Relaxed structures: InGaAl2O6

In InGaAl2O6, one Al atom in 8 (site 2 of 2) was replaced by Si, Zn or Sn. All runs used one cell of 40 atoms, in which the atoms and the lattice relaxed.

Si substituting for Al (site 2 of 2) in InGaAl2O6 (R3), 1 in 8, relaxed in PBEsol (VASP):
{"group": "R3", "cell": {"a": 10.076, "c": 13.259}, "sites": [["Al", "3a", 0, 0, 0.848], ["Al", "9b", 0.0012, 0.5009, 0.3531], ["Al", "9b", 0.0021, 0.5032, 0.8497], ["Ga", "3a", 0, 0, 0.1376], ["Ga", "9b", 0.0006, 0.5015, 0.1421], ["In", "3a", 0, 0, 0.628], ["In", "9b", 0.0038, 0.5004, 0.627], ["O", "9b", 0.0048, 0.6872, 0.0922], ["O", "9b", 0.007, 0.1877, 0.091], ["O", "9b", 0.0079, 0.3024, 0.5837], ["O", "9b", 0.0081, 0.8038, 0.5869], ["O", "9b", 0.0124, 0.1618, 0.7568], ["O", "9b", 0.0242, 0.8731, 0.2566], ["O", "9b", 0.1603, 0.0153, 0.4191], ["O", "9b", 0.176, 0.1366, 0.9205], ["Si", "3a", 0, 0, 0.35]]}

Zn substituting for Al (site 2 of 2) in InGaAl2O6 (R3), 1 in 8, spin-polarized, relaxed in PBEsol (VASP):
{"group": "R3", "cell": {"a": 10.081, "c": 13.463}, "sites": [["Al", "3a", 0, 0, 0.8489], ["Al", "9b", 0.1657, 0.3348, 0.1816], ["Al", "9b", 0.1664, 0.3334, 0.686], ["Ga", "3a", 0, 0, 0.1447], ["Ga", "9b", 0.1678, 0.8308, 0.4768], ["In", "3a", 0, 0, 0.6329], ["In", "9b", 0.1671, 0.8327, 0.9661], ["O", "9b", 0.0039, 0.1827, 0.0888], ["O", "9b", 0.0059, 0.6825, 0.0876], ["O", "9b", 0.0095, 0.3084, 0.5876], ["O", "9b", 0.01, 0.8091, 0.5845], ["O", "9b", 0.014, 0.161, 0.7569], ["O", "9b", 0.0232, 0.8622, 0.2454], ["O", "9b", 0.1665, 0.4828, 0.092], ["O", "9b", 0.1764, 0.1417, 0.9184], ["Zn", "3a", 0, 0, 0.359]]}

Sn substituting for Al (site 2 of 2) in InGaAl2O6 (R3), 1 in 8, relaxed in PBEsol (VASP):
{"group": "R3", "cell": {"a": 10.165, "c": 13.53}, "sites": [["Al", "3a", 0, 0, 0.8471], ["Al", "9b", 0.0005, 0.5, 0.8492], ["Al", "9b", 0.0023, 0.5007, 0.3537], ["Ga", "3a", 0, 0, 0.1361], ["Ga", "9b", 0.1686, 0.829, 0.4789], ["In", "3a", 0, 0, 0.6319], ["In", "9b", 0.0097, 0.5045, 0.63], ["O", "9b", 0.0041, 0.1828, 0.0891], ["O", "9b", 0.0063, 0.6834, 0.0881], ["O", "9b", 0.0074, 0.3061, 0.5879], ["O", "9b", 0.0102, 0.8079, 0.5843], ["O", "9b", 0.015, 0.161, 0.7576], ["O", "9b", 0.0189, 0.8599, 0.2465], ["O", "9b", 0.1635, 0.4801, 0.0922], ["O", "9b", 0.1757, 0.1356, 0.9189], ["Sn", "3a", 0, 0, 0.356]]}
